Relaxed structures: Au2CuBi

In Au2CuBi, every Bi atom was replaced by P, As or Sb. Each began in the structure of Au2CuBi, and the atoms and the lattice relaxed within its symmetry.

Au2CuBi (P4/mmm), unstable to distortion according to a learned potential, relaxed in PBEsol (VASP):
{"group": "P4/mmm", "cell": {"a": 3.228, "c": 7.136}, "sites": [["Au", "2h", 0.5, 0.5, 0.1963], ["Bi", "1b", 0, 0, 0.5], ["Cu", "1a", 0, 0, 0]]}

Au2CuBi (P4/mmm), unstable to distortion according to a learned potential, relaxed in MS0 (VASP):
{"group": "P4/mmm", "cell": {"a": 3.217, "c": 7.141}, "sites": [["Au", "2h", 0.5, 0.5, 0.1949], ["Bi", "1b", 0, 0, 0.5], ["Cu", "1a", 0, 0, 0]]}

Au2CuP (P4/mmm), unstable to distortion according to a learned potential, relaxed in PBEsol (VASP):
{"group": "P4/mmm", "cell": {"a": 3.297, "c": 5.558}, "sites": [["Au", "2h", 0.5, 0.5, 0.2466], ["Cu", "1a", 0, 0, 0], ["P", "1b", 0, 0, 0.5]]}

Au2CuP (P4/mmm), unstable to distortion according to a learned potential, relaxed in MS0 (VASP):
{"group": "P4/mmm", "cell": {"a": 3.306, "c": 5.483}, "sites": [["Au", "2h", 0.5, 0.5, 0.2467], ["Cu", "1a", 0, 0, 0], ["P", "1b", 0, 0, 0.5]]}

Au2CuAs (P4/mmm), unstable to distortion according to a learned potential, relaxed in PBEsol (VASP):
{"group": "P4/mmm", "cell": {"a": 2.801, "c": 8.224}, "sites": [["As", "1b", 0, 0, 0.5], ["Au", "2h", 0.5, 0.5, 0.2213], ["Cu", "1a", 0, 0, 0]]}

Au2CuAs (P4/mmm), unstable to distortion according to a learned potential, relaxed in MS0 (VASP):
{"group": "P4/mmm", "cell": {"a": 2.797, "c": 8.126}, "sites": [["As", "1b", 0, 0, 0.5], ["Au", "2h", 0.5, 0.5, 0.2229], ["Cu", "1a", 0, 0, 0]]}

Au2CuSb (P4/mmm), unstable to distortion according to a learned potential, relaxed in PBEsol (VASP):
{"group": "P4/mmm", "cell": {"a": 3.181, "c": 7.018}, "sites": [["Au", "2h", 0.5, 0.5, 0.2045], ["Cu", "1a", 0, 0, 0], ["Sb", "1b", 0, 0, 0.5]]}

Au2CuSb (P4/mmm), unstable to distortion according to a learned potential, relaxed in MS0 (VASP):
{"group": "P4/mmm", "cell": {"a": 3.195, "c": 6.875}, "sites": [["Au", "2h", 0.5, 0.5, 0.2059], ["Cu", "1a", 0, 0, 0], ["Sb", "1b", 0, 0, 0.5]]}

Au2CuSb (P4/mmm), held on the lattice of Au2CuBi, relaxed in r2SCAN (VASP):
{"group": "P4/mmm", "cell": {"a": 3.251, "c": 7.277}, "sites": [["Au", "2h", 0.5, 0.5, 0.1977], ["Cu", "1a", 0, 0, 0], ["Sb", "1b", 0, 0, 0.5]]}

Au2CuSb (P4/mmm), held on the lattice of Au2CuBi, relaxed in PBEsol (VASP):
{"group": "P4/mmm", "cell": {"a": 3.228, "c": 7.136}, "sites": [["Au", "2h", 0.5, 0.5, 0.2014], ["Cu", "1a", 0, 0, 0], ["Sb", "1b", 0, 0, 0.5]]}

Au2CuSb (P4/mmm), held on the lattice of Au2CuBi, relaxed in MS0 (VASP):
{"group": "P4/mmm", "cell": {"a": 3.217, "c": 7.141}, "sites": [["Au", "2h", 0.5, 0.5, 0.2006], ["Cu", "1a", 0, 0, 0], ["Sb", "1b", 0, 0, 0.5]]}
